Relaxed structures: FeSe2

Films of FeSe2 with (010) faces were cut to different thicknesses. Each has the bulk's composition, and bare surfaces. The in-plane lattice was held at the bulk's, and all atoms relaxed.

The (010) surface of FeSe2 (Pnnm), 8.7 Å film, relaxed in r2SCAN (VASP) (doubtful):
9
Lattice="3.5829 0 0 0 4.7831 0 0 0 20.3196" pbc="T T F"
Se 0 3.721 6.507
Fe 1.791 2.461 7.377
Se 0 1.023 7.986
Se 1.791 3.426 9.416
Fe 0 0 10.16
Se 1.791 1.357 10.903
Se 0 3.76 12.334
Fe 1.791 2.322 12.943
Se 0 1.062 13.812

The (010) surface of FeSe2 (Pnnm), 11.6 Å film, relaxed in r2SCAN (VASP) (doubtful):
12
Lattice="3.5829 0 0 0 4.7831 0 0 0 23.2135" pbc="T T F"
Se 0 3.719 6.512
Fe 1.791 2.456 7.384
Se 0 1.02 7.992
Se 1.791 3.415 9.422
Fe 0 4.77 10.158
Se 1.791 1.361 10.918
Se 0 3.753 12.296
Fe 1.791 2.378 13.055
Se 0 1.024 13.792
Se 1.791 3.412 15.222
Fe 0 0.064 15.829
Se 1.791 1.327 16.701

The (010) surface of FeSe2 (Pnnm), 14.5 Å film, relaxed in r2SCAN (VASP) (doubtful):
15
Lattice="3.5829 0 0 0 4.7831 0 0 0 26.1073" pbc="T T F"
Se 0 3.727 6.521
Fe 1.791 2.464 7.392
Se 0 1.028 8
Se 1.791 3.423 9.43
Fe 0 4.777 10.167
Se 1.791 1.367 10.925
Se 0 3.764 12.303
Fe 1.791 2.392 13.054
Se 0 1.019 13.804
Se 1.791 3.416 15.182
Fe 0 0.006 15.94
Se 1.791 1.36 16.677
Se 0 3.755 18.107
Fe 1.791 2.319 18.715
Se 0 1.056 19.586

The (010) surface of FeSe2 (Pnnm), 17.4 Å film, relaxed in r2SCAN (VASP) (doubtful):
18
Lattice="3.5829 0 0 0 4.7831 0 0 0 29.0012" pbc="T T F"
Se 0 3.722 6.528
Fe 1.791 2.458 7.399
Se 0 1.022 8.006
Se 1.791 3.417 9.437
Fe 0 4.772 10.174
Se 1.791 1.363 10.932
Se 0 3.759 12.311
Fe 1.791 2.387 13.062
Se 0 1.015 13.811
Se 1.791 3.407 15.19
Fe 0 4.778 15.939
Se 1.791 1.368 16.691
Se 0 3.754 18.069
Fe 1.791 2.38 18.827
Se 0 1.026 19.564
Se 1.791 3.413 20.995
Fe 0 0.067 21.602
Se 1.791 1.331 22.474

The (010) surface of FeSe2 (Pnnm), 17.4 Å film, relaxed in PBE (VASP) (doubtful):
18
Lattice="3.6004 0 0 0 4.8042 0 0 0 29.0012" pbc="T T F"
Se 0 3.676 6.462
Fe 1.8 2.474 7.373
Se 0 1.047 7.988
Se 1.8 3.46 9.399
Fe 0 4.799 10.157
Se 1.8 1.353 10.93
Se 0 3.76 12.288
Fe 1.8 2.404 13.056
Se 0 1.048 13.821
Se 1.8 3.45 15.18
Fe 0 0.002 15.945
Se 1.8 1.358 16.713
Se 0 3.755 18.071
Fe 1.8 2.397 18.844
Se 0 1.058 19.602
Se 1.8 3.449 21.013
Fe 0 0.072 21.628
Se 1.8 1.274 22.539
